Relaxed structures: Ni8Sb

Films of Ni8Sb with (001) faces were cut to different thicknesses. Each has the bulk's composition, and bare surfaces. The in-plane lattice was held at the bulk's, and all atoms relaxed.

The (001) surface of Ni8Sb (I4/mmm), 3.6 Å film, spin-polarized, relaxed in r2SCAN:
18
Lattice="7.5533 0 0 0 7.5533 0 0 0 14.7936" pbc="T T F"
Sb 3.777 3.777 6.067
Ni 3.777 1.193 6.565
Ni 1.193 3.777 6.565
Ni 6.361 3.777 6.565
Ni 3.777 6.361 6.565
Ni 1.219 1.219 6.698
Ni 6.334 1.219 6.698
Ni 1.219 6.334 6.698
Ni 6.334 6.334 6.698
Ni 2.557 2.557 8.095
Ni 4.996 2.557 8.095
Ni 2.557 4.996 8.095
Ni 4.996 4.996 8.095
Ni 2.584 0 8.229
Ni 4.969 0 8.229
Ni 0 2.584 8.229
Ni 0 4.969 8.229
Sb 0 0 8.726

The (001) surface of Ni8Sb (I4/mmm), 3.6 Å film, spin-polarized, relaxed in PBEsol:
18
Lattice="7.5131 0 0 0 7.5131 0 0 0 14.7936" pbc="T T F"
Sb 3.757 3.757 6.159
Ni 3.757 1.196 6.568
Ni 1.196 3.757 6.568
Ni 6.317 3.757 6.568
Ni 3.757 6.317 6.568
Ni 1.231 1.231 6.663
Ni 6.282 1.231 6.663
Ni 1.231 6.282 6.663
Ni 6.282 6.282 6.663
Ni 2.526 2.526 8.13
Ni 4.987 2.526 8.13
Ni 2.526 4.987 8.13
Ni 4.987 4.987 8.13
Ni 2.561 0 8.226
Ni 4.952 0 8.226
Ni 0 2.561 8.226
Ni 0 4.952 8.226
Sb 0 0 8.635

The (001) surface of Ni8Sb (I4/mmm), 5.4 Å film, spin-polarized, relaxed in r2SCAN:
27
Lattice="7.5533 0 0 0 7.5533 0 0 0 16.5873" pbc="T T F"
Sb 3.777 3.777 6.154
Ni 3.777 1.22 6.615
Ni 1.322 1.322 6.596
Ni 6.231 1.322 6.596
Ni 1.22 3.777 6.615
Ni 6.333 3.777 6.615
Ni 1.322 6.231 6.596
Ni 6.231 6.231 6.596
Ni 3.777 6.333 6.615
Sb 0 0 8.294
Ni 2.579 0 8.294
Ni 4.975 0 8.294
Ni 2.529 2.529 8.294
Ni 5.024 2.529 8.294
Ni 0 2.579 8.294
Ni 0 4.975 8.294
Ni 2.529 5.024 8.294
Ni 5.024 5.024 8.294
Ni 3.777 1.22 9.972
Ni 1.322 1.322 9.991
Ni 6.231 1.322 9.991
Ni 1.22 3.777 9.972
Ni 6.333 3.777 9.972
Ni 1.322 6.231 9.991
Ni 6.231 6.231 9.991
Ni 3.777 6.333 9.972
Sb 3.777 3.777 10.433

The (001) surface of Ni8Sb (I4/mmm), 5.4 Å film, spin-polarized, relaxed in PBEsol:
27
Lattice="7.5131 0 0 0 7.5131 0 0 0 16.5873" pbc="T T F"
Sb 3.757 3.757 6.228
Ni 3.757 1.211 6.619
Ni 1.308 1.308 6.587
Ni 6.205 1.308 6.587
Ni 1.211 3.757 6.619
Ni 6.302 3.757 6.619
Ni 1.308 6.205 6.587
Ni 6.205 6.205 6.587
Ni 3.757 6.302 6.619
Sb 0 0 8.294
Ni 2.55 0 8.294
Ni 4.963 0 8.294
Ni 2.51 2.51 8.294
Ni 5.003 2.51 8.294
Ni 0 2.55 8.294
Ni 0 4.963 8.294
Ni 2.51 5.003 8.294
Ni 5.003 5.003 8.294
Ni 3.757 1.211 9.968
Ni 1.308 1.308 10
Ni 6.205 1.308 10
Ni 1.211 3.757 9.968
Ni 6.302 3.757 9.968
Ni 1.308 6.205 10
Ni 6.205 6.205 10
Ni 3.757 6.302 9.968
Sb 3.757 3.757 10.359

The (001) surface of Ni8Sb (I4/mmm), 7.2 Å film, spin-polarized, relaxed in r2SCAN:
36
Lattice="7.5533 0 0 0 7.5533 0 0 0 18.3809" pbc="T T F"
Sb 3.777 3.777 6.106
Ni 3.777 1.218 6.625
Ni 1.318 1.318 6.556
Ni 6.235 1.318 6.556
Ni 1.218 3.777 6.625
Ni 6.335 3.777 6.625
Ni 1.318 6.235 6.556
Ni 6.235 6.235 6.556
Ni 3.777 6.335 6.625
Sb 0 0 8.246
Ni 2.566 0 8.309
Ni 4.988 0 8.309
Ni 2.497 2.497 8.254
Ni 5.056 2.497 8.254
Ni 0 2.566 8.309
Ni 0 4.988 8.309
Ni 2.497 5.056 8.254
Ni 5.056 5.056 8.254
Ni 3.777 1.211 10.072
Ni 1.28 1.28 10.127
Ni 6.273 1.28 10.127
Ni 1.211 3.777 10.072
Sb 3.777 3.777 10.135
Ni 6.342 3.777 10.072
Ni 1.28 6.273 10.127
Ni 3.777 6.342 10.072
Ni 6.273 6.273 10.127
Ni 2.559 0 11.756
Ni 4.995 0 11.756
Ni 2.458 2.458 11.825
Ni 5.095 2.458 11.825
Ni 0 2.559 11.756
Ni 0 4.995 11.756
Ni 2.458 5.095 11.825
Ni 5.095 5.095 11.825
Sb 0 0 12.275

The (001) surface of Ni8Sb (I4/mmm), 7.2 Å film, spin-polarized, relaxed in PBEsol:
36
Lattice="7.5131 0 0 0 7.5131 0 0 0 18.3809" pbc="T T F"
Sb 3.757 3.757 6.227
Ni 3.757 1.209 6.627
Ni 1.306 1.306 6.568
Ni 6.207 1.306 6.568
Ni 1.209 3.757 6.627
Ni 6.304 3.757 6.627
Ni 1.306 6.207 6.568
Ni 6.207 6.207 6.568
Ni 3.757 6.304 6.627
Sb 0 0 8.255
Ni 2.546 0 8.311
Ni 4.967 0 8.311
Ni 0 2.546 8.311
Ni 2.482 2.482 8.277
Ni 5.031 2.482 8.277
Ni 0 4.967 8.311
Ni 2.482 5.031 8.277
Ni 5.031 5.031 8.277
Ni 3.757 1.21 10.07
Ni 1.274 1.274 10.104
Ni 6.239 1.274 10.104
Ni 1.21 3.757 10.07
Sb 3.757 3.757 10.126
Ni 6.303 3.757 10.07
Ni 1.274 6.239 10.104
Ni 6.239 6.239 10.104
Ni 3.757 6.303 10.07
Ni 2.548 0 11.754
Ni 4.965 0 11.754
Ni 0 2.548 11.754
Ni 2.45 2.45 11.813
Ni 5.063 2.45 11.813
Ni 0 4.965 11.754
Ni 2.45 5.063 11.813
Ni 5.063 5.063 11.813
Sb 0 0 12.154
